Relaxed structures: BiSCl

Biaxial strain was applied to BiSCl in the (001) plane. Positive strain is tensile. The atoms and the rest of the lattice relaxed, so that the only stress is the imposed one.

BiSCl (Pnma), -1.5% biaxial strain in the (001) plane, relaxed in PBE+D3(BJ) (VASP):
{"group": "Pnma", "cell": {"a": 7.662, "b": 3.927, "c": 10.024}, "sites": [["Bi", "4c", 0.1452, 0.25, 0.1324], ["Cl", "4c", 0.02, 0.25, 0.6916], ["S", "4c", 0.1827, 0.75, 0.9491]]}

BiSCl (Pnma), -1.5% biaxial strain in the (001) plane, relaxed in LDA (SIESTA):
{"group": "Pnma", "cell": {"a": 7.337, "b": 3.912, "c": 9.812}, "sites": [["Bi", "4c", 0.1611, 0.25, 0.1317], ["Cl", "4c", 0.0152, 0.25, 0.6908], ["S", "4c", 0.1892, 0.75, 0.9424]]}

BiSCl (Pnma), +1.5% biaxial strain in the (001) plane, relaxed in PBE+D3(BJ) (VASP):
{"group": "Pnma", "cell": {"a": 7.896, "b": 4.047, "c": 9.569}, "sites": [["Bi", "4c", 0.1414, 0.25, 0.1373], ["Cl", "4c", 0.0118, 0.25, 0.684], ["S", "4c", 0.175, 0.75, 0.9479]]}

BiSCl (Pnma), +1.5% biaxial strain in the (001) plane, relaxed in LDA (SIESTA):
{"group": "Pnma", "cell": {"a": 7.561, "b": 4.031, "c": 9.39}, "sites": [["Bi", "4c", 0.1591, 0.25, 0.1363], ["Cl", "4c", 0.0097, 0.25, 0.6835], ["S", "4c", 0.1798, 0.75, 0.942]]}

BiSCl (Pnma), +3% biaxial strain in the (001) plane, relaxed in PBE+D3(BJ) (VASP):
{"group": "Pnma", "cell": {"a": 8.012, "b": 4.107, "c": 9.387}, "sites": [["Bi", "4c", 0.1389, 0.25, 0.1393], ["Cl", "4c", 0.0076, 0.25, 0.6811], ["S", "4c", 0.1723, 0.75, 0.9477]]}

BiSCl (Pnma), +3% biaxial strain in the (001) plane, relaxed in LDA (SIESTA):
{"group": "Pnma", "cell": {"a": 7.672, "b": 4.09, "c": 9.216}, "sites": [["Bi", "4c", 0.1565, 0.25, 0.1385], ["Cl", "4c", 0.0067, 0.25, 0.6806], ["S", "4c", 0.1765, 0.75, 0.9426]]}

BiSCl (Pnma), +3% biaxial strain in the (001) plane, other dimensions held, relaxed in PBE+D3(BJ) (VASP):
{"group": "Pnma", "cell": {"a": 8.012, "b": 4.107, "c": 9.78}, "sites": [["Bi", "4c", 0.1326, 0.25, 0.1366], ["Cl", "4c", 0.0139, 0.25, 0.6907], ["S", "4c", 0.1755, 0.75, 0.9526]]}

BiSCl (Pnma), +3% biaxial strain in the (001) plane, other dimensions held, relaxed in LDA (SIESTA):
{"group": "Pnma", "cell": {"a": 7.672, "b": 4.09, "c": 9.586}, "sites": [["Bi", "4c", 0.1494, 0.25, 0.137], ["Cl", "4c", 0.0145, 0.25, 0.6904], ["S", "4c", 0.181, 0.75, 0.947]]}
